YZnIn (P-6m2)

This crystal was modelled from CaZnIn (C2/m) by replacing Ca by Y, then relaxing it anew from a structure of space group P-6m2.

r2SCAN: meta-GGA DFT (VASP), gave the structure
HSE06: hybrid DFT (VASP), at the r2SCAN geometry
PBEsol: plane-wave DFT (VASP), relaxed for itself
PET-MAD-S 1.6: machine-learned potential, relaxed for itself

Computing times, on virtual CPUs of a shared Intel Xeon server
Method | k-points | One run
r2SCAN (VASP) | 9×9×10 | not given
r2SCAN (GPAW) | 9×9×10 | 2.1 min on 2 CPUs
PBEsol (VASP) | 9×9×10 | not given
HSE06 (VASP) | 8×8×10 | not given
PET-MAD-S 1.6 | n/a | under 1 s on 1 CPU
One run is the wall time to compute the 3-atom cell from scratch, at fixed geometry with those k-points, plus any analysis of its bands, orbitals and charges, which differs between methods. HSE06 (VASP) takes its exact exchange from every second k-point along each axis.

A machine-learned potential finds that this structure, once disturbed, distorts and gains at least 23 meV per atom. The Fermi velocity is from interpolated bands, which at times puts it 10 to 20% too low. HSE06 tends to make a metal's bands too wide and its moments too large, so a GGA is often nearer to measurement. The density of states is a broadened average over interpolated bands, and can be 20% or more from the value at the Fermi level itself.

data_YZnIn
_symmetry_space_group_name_H-M 'P-6m2'
_symmetry_Int_Tables_number 187
_cell_length_a 4.619
_cell_length_b 4.619
_cell_length_c 3.671
_cell_angle_alpha 90
_cell_angle_beta 90
_cell_angle_gamma 120
loop_
_atom_site_label
_atom_site_fract_x
_atom_site_fract_y
_atom_site_fract_z
Y1 0 0 0
Zn1 0.3333 0.6667 0.5
In1 0.6667 0.3333 0.5

Formation energy (eV/atom): r2SCAN gives −0.545, PBEsol gives −0.481, PET-MAD-S 1.6 gives −0.576
Volume per atom (Å³): r2SCAN gives 22.61, PBEsol gives 21.82, PET-MAD-S 1.6 gives 22.56
Bulk modulus (GPa): PET-MAD-S 1.6 gives 64
Density of states at E_F (states/eV per atom): r2SCAN gives 0.57, HSE06 gives 0.47, PBEsol gives 0.62
Mean Fermi velocity (10⁵ m/s): r2SCAN gives 5.7, HSE06 gives 7.1, PBEsol gives 5.1

It has no band gap in r2SCAN. It has none in HSE06 either.

At 0 K, PET-MAD-S 1.6 finds it unstable, with imaginary vibration in a supercell of 48 atoms (down to 78i cm⁻¹). In r2SCAN another structure, of space group P63/mmc, lies 15 meV/atom lower.